Relaxed structures: Bi2Te3

Biaxial strain was applied to Bi2Te3 in the (0001) plane. Positive strain is tensile. The atoms and the rest of the lattice relaxed, so that the only stress is the imposed one.

Bi2Te3 (R-3m), -1.5% biaxial strain in the (0001) plane, relaxed in LDA (CP2K):
{"group": "R-3m", "cell": {"a": 4.307, "c": 30.532}, "sites": [["Bi", "6c", 0, 0, 0.3998], ["Te", "3a", 0, 0, 0], ["Te", "6c", 0, 0, 0.2096]]}

Bi2Te3 (R-3m), -0.75% biaxial strain in the (0001) plane, relaxed in LDA (CP2K):
{"group": "R-3m", "cell": {"a": 4.34, "c": 30.264}, "sites": [["Bi", "6c", 0, 0, 0.3999], ["Te", "3a", 0, 0, 0], ["Te", "6c", 0, 0, 0.2095]]}

Bi2Te3 (R-3m), +0.75% biaxial strain in the (0001) plane, relaxed in PBE+D3(BJ) (Quantum ESPRESSO):
{"group": "R-3m", "cell": {"a": 4.417, "c": 29.882}, "sites": [["Bi", "6c", 0, 0, 0.4004], ["Te", "3a", 0, 0, 0], ["Te", "6c", 0, 0, 0.2087]]}

Bi2Te3 (R-3m), +0.75% biaxial strain in the (0001) plane, relaxed in LDA (CP2K):
{"group": "R-3m", "cell": {"a": 4.406, "c": 29.771}, "sites": [["Bi", "6c", 0, 0, 0.4001], ["Te", "3a", 0, 0, 0], ["Te", "6c", 0, 0, 0.2094]]}

Bi2Te3 (R-3m), +1.5% biaxial strain in the (0001) plane, relaxed in PBE+D3(BJ) (Quantum ESPRESSO):
{"group": "R-3m", "cell": {"a": 4.45, "c": 29.639}, "sites": [["Bi", "6c", 0, 0, 0.4005], ["Te", "3a", 0, 0, 0], ["Te", "6c", 0, 0, 0.2088]]}

Bi2Te3 (R-3m), +1.5% biaxial strain in the (0001) plane, relaxed in LDA (CP2K):
{"group": "R-3m", "cell": {"a": 4.439, "c": 29.523}, "sites": [["Bi", "6c", 0, 0, 0.4002], ["Te", "3a", 0, 0, 0], ["Te", "6c", 0, 0, 0.2093]]}

Bi2Te3 (R-3m), +1.5% biaxial strain in the (0001) plane, other dimensions held, relaxed in PBE+D3(BJ) (Quantum ESPRESSO) (doubtful):
{"group": "R-3m", "cell": {"a": 4.45, "c": 30.11}, "sites": [["Bi", "6c", 0, 0, 0.4001], ["Te", "3a", 0, 0, 0], ["Te", "6c", 0, 0, 0.2098]]}

Bi2Te3 (R-3m), +1.5% biaxial strain in the (0001) plane, other dimensions held, relaxed in LDA (CP2K):
{"group": "R-3m", "cell": {"a": 4.439, "c": 30.025}, "sites": [["Bi", "6c", 0, 0, 0.3997], ["Te", "3a", 0, 0, 0], ["Te", "6c", 0, 0, 0.2105]]}
